Triclinic HfTiSi2N4O2 from first principles

HfTiSi2N4O2 was derived from GeSiN2O (Cm; itself made from Si2N2O by substitution) by replacing 50% of the Ge by Hf in an ordered pattern, then replacing Ge by Ti.

The geometry is from PBE (VASP, 520 eV cutoff). Single-point runs followed with PBEsol+U (Quantum ESPRESSO; U = 2.5 eV on Ti 3d with ortho-atomic projectors) and local-orbital LDA+U (SIESTA; U = 2.5 eV on Ti 3d).

Computing times, on virtual CPUs of a shared server
Method | k-points | One run
PBE (VASP) | 5×5×5 | not given
PBEsol+U (Quantum ESPRESSO) | 5×5×5 | 7.6 min on 2 CPUs
LDA+U (SIESTA) | 5×5×5 | not given
One run is the wall time to compute the 10-atom cell from scratch, at fixed geometry with those k-points, plus any analysis of its bands, orbitals and charges, which differs between methods.

Property | Method and value
Band gap (eV) | PBE gives 2.47, PBEsol+U gives 2.70, LDA+U gives 2.55
Formation energy (eV/atom) | PBE gives −1.756
Volume per atom (Å³) | PBE gives 13.85
Harmonic-mean electron mass (m_e) | PBE gives 1.864, LDA+U gives 1.481
Harmonic-mean hole mass (m_e) | PBE gives 1.39, LDA+U gives 1.37

In PBE the gap is direct; the valence edge is mainly N p; the conduction edge is mainly Ti d.

At 0 K, the machine-learned potential SevenNet-l3i5+D3(BJ) finds no imaginary vibration in a supercell of 80 atoms.

Triclinic, P1 (No. 1), with a = 5.300 Å, b = 5.439 Å, c = 5.574 Å, α = 60.9°, β = 85.1°, γ = 80.6°
N (0.616, 0.708, 0.508), (0.087, 0.311, 0.612), (0.090, 0.936, 0.394), (0.605, 0.212, 0.502)
O (0.254, 0.695, 0.976), (0.699, 0.185, 0.008)
Si (0.767, 0.349, 0.674), (0.768, 0.017, 0.343)
Hf (0.307, 0.612, 0.349)
Ti (0.293, 0.976, 0.635)